Relaxed structures: Ti2Ga3

Films of Ti2Ga3 with (110) faces were cut to different thicknesses. Each has the bulk's composition, and bare surfaces. The in-plane lattice was held at the bulk's, and all atoms relaxed.

Ti2Ga3 (P4/m), relaxed in r2SCAN:
{"group": "P4/m", "cell": {"a": 6.239, "c": 3.978}, "sites": [["Ga", "1a", 0, 0, 0], ["Ga", "1d", 0.5, 0.5, 0.5], ["Ga", "4k", 0.1042, 0.6824, 0.5], ["Ti", "4j", 0.1963, 0.3726, 0]]}

The (110) surface of Ti2Ga3 (P4/m), 4.4 Å film, relaxed in r2SCAN:
10
Lattice="3.9775 0 0 0 8.8244 0 0 0 16.7751" pbc="T T F"
Ti 0 0.934 6.819
Ga 1.989 5.242 6.815
Ga 1.989 2.612 7.293
Ti 0 6.972 7.56
Ga 1.989 0 8.388
Ga 0 4.412 8.388
Ti 0 1.853 9.216
Ga 1.989 6.213 9.482
Ga 1.989 3.582 9.961
Ti 0 7.891 9.956

The (110) surface of Ti2Ga3 (P4/m), 4.4 Å film, relaxed in PBEsol:
10
Lattice="3.9405 0 0 0 8.7806 0 0 0 16.7751" pbc="T T F"
Ti 0 0.891 6.837
Ga 1.97 5.229 6.804
Ga 1.97 2.594 7.281
Ti 0 6.946 7.571
Ga 1.97 0 8.388
Ga 0 4.39 8.388
Ti 0 1.835 9.204
Ga 1.97 6.187 9.494
Ti 0 7.889 9.938
Ga 1.97 3.551 9.971

The (110) surface of Ti2Ga3 (P4/m), 8.8 Å film, relaxed in r2SCAN:
20
Lattice="3.9775 0 0 0 8.8244 0 0 0 21.1653" pbc="T T F"
Ti 0 1.048 6.719
Ga 1.989 5.527 6.696
Ga 1.989 2.675 7.275
Ti 0 7.069 7.69
Ga 0 4.314 7.987
Ga 1.989 0.051 8.367
Ti 0 1.921 9.208
Ga 1.989 6.324 9.323
Ga 1.989 3.483 10.178
Ti 0 8.07 10.411
Ti 0 5.167 10.754
Ga 1.989 0.929 10.987
Ga 1.989 6.912 11.843
Ti 0 2.491 11.957
Ga 1.989 4.361 12.798
Ga 0 0.098 13.178
Ti 0 6.168 13.475
Ga 1.989 1.737 13.89
Ti 0 3.364 14.447
Ga 1.989 7.71 14.47

The (110) surface of Ti2Ga3 (P4/m), 8.8 Å film, relaxed in PBEsol:
20
Lattice="3.9405 0 0 0 8.7806 0 0 0 21.1653" pbc="T T F"
Ga 1.97 5.494 6.667
Ti 0 1 6.758
Ga 1.97 2.648 7.295
Ti 0 7.031 7.695
Ga 0 4.302 8.038
Ga 1.97 0.039 8.388
Ti 0 1.902 9.224
Ga 1.97 6.268 9.319
Ga 1.97 3.473 10.165
Ti 0 8.021 10.387
Ti 0 5.15 10.778
Ga 1.97 0.917 11
Ga 1.97 6.903 11.846
Ti 0 2.488 11.942
Ga 1.97 4.352 12.778
Ga 0 0.088 13.127
Ti 0 6.14 13.47
Ga 1.97 1.742 13.871
Ti 0 3.39 14.407
Ga 1.97 7.677 14.498

The (110) surface of Ti2Ga3 (P4/m), 13.2 Å film, relaxed in r2SCAN:
30
Lattice="3.9775 0 0 0 8.8244 0 0 0 25.5556" pbc="T T F"
Ga 1.989 5.467 6.66
Ti 0 1.035 6.762
Ga 1.989 2.686 7.296
Ti 0 7.028 7.641
Ga 0 4.316 8.007
Ga 1.989 0.031 8.328
Ti 0 1.942 9.232
Ga 1.989 6.29 9.301
Ga 1.989 3.506 10.19
Ti 0 8.045 10.287
Ti 0 5.175 10.806
Ga 1.989 0.952 10.937
Ga 1.989 6.953 11.834
Ti 0 2.534 12.021
Ga 0 0 12.778
Ga 1.989 4.412 12.778
Ti 0 6.29 13.535
Ga 1.989 1.871 13.722
Ga 1.989 7.873 14.619
Ti 0 3.65 14.75
Ti 0 0.78 15.268
Ga 1.989 5.319 15.365
Ga 1.989 2.534 16.255
Ti 0 6.882 16.324
Ga 1.989 8.793 17.227
Ga 0 4.509 17.548
Ti 0 1.796 17.915
Ga 1.989 6.139 18.26
Ti 0 7.789 18.794
Ga 1.989 3.357 18.896

The (110) surface of Ti2Ga3 (P4/m), 13.2 Å film, relaxed in PBEsol:
30
Lattice="3.9405 0 0 0 8.7806 0 0 0 25.5556" pbc="T T F"
Ga 1.97 5.446 6.656
Ti 0 1.004 6.805
Ga 1.97 2.669 7.319
Ti 0 7.002 7.667
Ga 0 4.313 8.071
Ga 1.97 0.029 8.36
Ti 0 1.928 9.252
Ga 1.97 6.248 9.312
Ga 1.97 3.495 10.192
Ti 0 8.005 10.292
Ti 0 5.159 10.83
Ga 1.97 0.947 10.953
Ga 1.97 6.929 11.841
Ti 0 2.528 12.018
Ga 0 0 12.778
Ga 1.97 4.39 12.778
Ti 0 6.253 13.537
Ga 1.97 1.852 13.714
Ga 1.97 7.833 14.603
Ti 0 3.621 14.725
Ti 0 0.775 15.264
Ga 1.97 5.285 15.363
Ga 1.97 2.533 16.244
Ti 0 6.853 16.304
Ga 1.97 8.752 17.195
Ga 0 4.468 17.485
Ti 0 1.779 17.889
Ga 1.97 6.112 18.236
Ti 0 7.776 18.75
Ga 1.97 3.334 18.899

The (110) surface of Ti2Ga3 (P4/m), 17.6 Å film, relaxed in r2SCAN:
40
Lattice="3.9775 0 0 0 8.8244 0 0 0 29.9458" pbc="T T F"
Ga 1.989 5.466 6.65
Ti 0 1.033 6.745
Ga 1.989 2.681 7.285
Ti 0 7.028 7.623
Ga 0 4.317 7.997
Ga 1.989 0.03 8.309
Ti 0 1.942 9.219
Ga 1.989 6.292 9.291
Ga 1.989 3.507 10.174
Ti 0 8.049 10.266
Ti 0 5.179 10.802
Ga 1.989 0.95 10.925
Ga 1.989 6.966 11.822
Ti 0 2.532 12
Ga 1.989 4.421 12.75
Ga 0 0.004 12.762
Ti 0 6.313 13.535
Ga 1.989 1.87 13.707
Ga 1.989 7.878 14.631
Ti 0 3.638 14.679
Ti 0 0.774 15.267
Ga 1.989 5.359 15.315
Ga 1.989 2.543 16.239
Ti 0 6.924 16.411
Ga 0 4.408 17.184
Ga 1.989 8.816 17.196
Ti 0 1.88 17.945
Ga 1.989 6.271 18.124
Ga 1.989 3.462 19.02
Ti 0 8.058 19.144
Ti 0 5.188 19.68
Ga 1.989 0.905 19.772
Ti 0 2.47 20.727
Ga 1.989 6.945 20.655
Ga 1.989 4.382 21.637
Ga 0 0.095 21.949
Ti 0 6.209 22.323
Ga 1.989 1.731 22.661
Ti 0 3.379 23.201
Ga 1.989 7.771 23.296

The (110) surface of Ti2Ga3 (P4/m), 17.6 Å film, relaxed in PBEsol:
40
Lattice="3.9405 0 0 0 8.7806 0 0 0 29.9458" pbc="T T F"
Ga 1.97 5.446 6.656
Ti 0 1 6.796
Ga 1.97 2.663 7.316
Ti 0 7.003 7.66
Ga 0 4.313 8.07
Ga 1.97 0.028 8.353
Ti 0 1.926 9.248
Ga 1.97 6.25 9.312
Ga 1.97 3.495 10.187
Ti 0 8.009 10.285
Ti 0 5.162 10.833
Ga 1.97 0.947 10.951
Ga 1.97 6.94 11.84
Ti 0 2.525 12.01
Ga 0 0.006 12.775
Ga 1.97 4.399 12.76
Ti 0 6.278 13.545
Ga 1.97 1.854 13.71
Ga 1.97 7.841 14.629
Ti 0 3.617 14.672
Ti 0 0.773 15.274
Ga 1.97 5.33 15.317
Ga 1.97 2.536 16.236
Ti 0 6.893 16.4
Ga 0 4.384 17.171
Ga 1.97 8.772 17.186
Ti 0 1.865 17.936
Ga 1.97 6.231 18.106
Ga 1.97 3.444 18.995
Ti 0 8.009 19.112
Ti 0 5.161 19.661
Ga 1.97 0.895 19.759
Ga 1.97 6.92 20.634
Ti 0 2.464 20.698
Ga 1.97 4.362 21.593
Ga 0 0.077 21.876
Ti 0 6.168 22.286
Ga 1.97 1.728 22.63
Ti 0 3.39 23.15
Ga 1.97 7.724 23.29
